TmTbNiSb2 (P63mc)

The starting structure is that of Tm2NiAs2 (P63mc), with the Tm on one of its sites replaced by Tb, and As replaced by Sb.

VASP relaxed the atoms and the lattice in PBE, with PBE PAW potentials (Ni_pv, Sb, Tb_3, Tm_3), a 520 eV cutoff, Gaussian smearing of 0.1 eV and 7×7×2 k-points along the computed cell's own vectors. The spins are collinear and spin–orbit coupling is left out, so no moment has an orbital part. An atom's moment is the part within a sphere round it, so the atoms' moments needn't add up to the cell's.

Computing times, on virtual CPUs of a shared Intel Xeon server
Method | k-points | Work | Runs | Total CPU time
PBE (VASP) | 7×7×2 | 1 cell of 10 atoms, relaxed | 6 | 4.9 h
A total includes any relaxation, mostly from another method's geometry, and further runs for band edges, spin states, other properties or references, whose cells and meshes can differ.

The 4f electrons of Tb are frozen in the core, as in Tb³⁺, so no computed moment includes theirs. By Hund's rules the free ion has 9 μB, from spin and orbit together, and a crystal's field can lower that. The 4f electrons of Tm are frozen in the core, as in Tm³⁺, so no computed moment includes theirs. By Hund's rules the free ion has 7 μB, from spin and orbit together, and a crystal's field can lower that. The PBE formation energy is against the pure elements, each relaxed by the same method, and has no fitted corrections. In a test on known compounds, such values lay typically 0.05 eV per atom from measured enthalpies, and over 0.18 in one case of ten. It doesn't show whether the crystal is stable against other compounds.

Property | Method and value
Net spin moment of the 10-atom cell, without the 4f electrons of Tb and Tm | PBE gives 0.00 μB
Formation energy | PBE gives −0.957 eV/atom
Volume | PBE gives 23.91 Å³ per atom

In PBE the state given has no atom with a moment of 0.1 μB or more, and no gap or one of under 0.1 eV. Its spins started with sizes of 1.5 μB on Ni. The crystal was first relaxed from a start with parallel spins, and two other patterns of signs were then tried at that geometry. Both ended with much the same moments as the first. An order that wasn't tried may lie lower. The relaxation kept the symmetry of the atoms and their starting spins. Any distortions of under 0.02 Å were then averaged out.

The crystal is hexagonal, P63mc (No. 186), with a = 4.408 Å, c = 14.212 Å. These and the sites are of the conventional cell, and the computed one has 10 atoms.

Element | Site | Position | Spin moment in PBE, without the 4f electrons of Tb and Tm (μB)
Ni | 2a | 0, 0, 0.2839 | 0.00
Sb | 2a | 0, 0, 0.4825 | 0.00
Sb | 2b | 1/3, 2/3, 0.2363 | 0.00
Tb | 2b | 2/3, 1/3, 0.1099 | 0.00
Tm | 2b | 2/3, 1/3, 0.3711 | 0.00